Relaxed structures: AlSnS2

In AlSnS2, every Sn atom was replaced by Ge or Pt. Each began in the structure of AlSnS2, and the atoms and the lattice relaxed within its symmetry.

AlSnS2 (R-3m), relaxed in AM05 (VASP):
{"group": "R-3m", "cell": {"a": 3.456, "c": 24.208}, "sites": [["Al", "3a", 0, 0, 0], ["S", "6c", 0, 0, 0.3874], ["Sn", "3b", 0, 0, 0.5]]}

AlSnS2 (R-3m), relaxed in OFR2 (VASP):
{"group": "R-3m", "cell": {"a": 3.454, "c": 24.205}, "sites": [["Al", "3a", 0, 0, 0], ["S", "6c", 0, 0, 0.3874], ["Sn", "3b", 0, 0, 0.5]]}

AlGeS2 (R-3m), unstable to distortion according to a learned potential, relaxed in PBEsol (our DFT code):
{"group": "R-3m", "cell": {"a": 3.405, "c": 23.186}, "sites": [["Al", "3a", 0, 0, 0], ["Ge", "3b", 0, 0, 0.5], ["S", "6c", 0, 0, 0.3905]]}

AlGeS2 (R-3m), unstable to distortion according to a learned potential, relaxed in AM05 (VASP):
{"group": "R-3m", "cell": {"a": 3.41, "c": 23.2}, "sites": [["Al", "3a", 0, 0, 0], ["Ge", "3b", 0, 0, 0.5], ["S", "6c", 0, 0, 0.3904]]}

AlGeS2 (R-3m), unstable to distortion according to a learned potential, relaxed in OFR2 (VASP):
{"group": "R-3m", "cell": {"a": 3.41, "c": 23.217}, "sites": [["Al", "3a", 0, 0, 0], ["Ge", "3b", 0, 0, 0.5], ["S", "6c", 0, 0, 0.3902]]}

AlPtS2 (R-3m), unstable to distortion according to a learned potential, relaxed in PBEsol (our DFT code):
{"group": "R-3m", "cell": {"a": 3.349, "c": 21.492}, "sites": [["Al", "3a", 0, 0, 0], ["Pt", "3b", 0, 0, 0.5], ["S", "6c", 0, 0, 0.3955]]}

AlPtS2 (R-3m), unstable to distortion according to a learned potential, relaxed in AM05 (VASP):
{"group": "R-3m", "cell": {"a": 3.356, "c": 21.467}, "sites": [["Al", "3a", 0, 0, 0], ["Pt", "3b", 0, 0, 0.5], ["S", "6c", 0, 0, 0.3955]]}

AlPtS2 (R-3m), unstable to distortion according to a learned potential, relaxed in OFR2 (VASP):
{"group": "R-3m", "cell": {"a": 3.364, "c": 21.522}, "sites": [["Al", "3a", 0, 0, 0], ["Pt", "3b", 0, 0, 0.5], ["S", "6c", 0, 0, 0.395]]}

AlGeS2 (R-3m), held on the lattice of AlSnS2, relaxed in r2SCAN (our DFT code):
{"group": "R-3m", "cell": {"a": 3.474, "c": 24.306}, "sites": [["Al", "3a", 0, 0, 0], ["Ge", "3b", 0, 0, 0.5], ["S", "6c", 0, 0, 0.3887]]}

AlGeS2 (R-3m), held on the lattice of AlSnS2, relaxed in PBEsol (our DFT code):
{"group": "R-3m", "cell": {"a": 3.452, "c": 24.193}, "sites": [["Al", "3a", 0, 0, 0], ["Ge", "3b", 0, 0, 0.5], ["S", "6c", 0, 0, 0.3893]]}

AlGeS2 (R-3m), held on the lattice of AlSnS2, relaxed in AM05 (VASP):
{"group": "R-3m", "cell": {"a": 3.456, "c": 24.208}, "sites": [["Al", "3a", 0, 0, 0], ["Ge", "3b", 0, 0, 0.5], ["S", "6c", 0, 0, 0.3892]]}

AlGeS2 (R-3m), held on the lattice of AlSnS2, relaxed in OFR2 (VASP):
{"group": "R-3m", "cell": {"a": 3.454, "c": 24.206}, "sites": [["Al", "3a", 0, 0, 0], ["Ge", "3b", 0, 0, 0.5], ["S", "6c", 0, 0, 0.389]]}
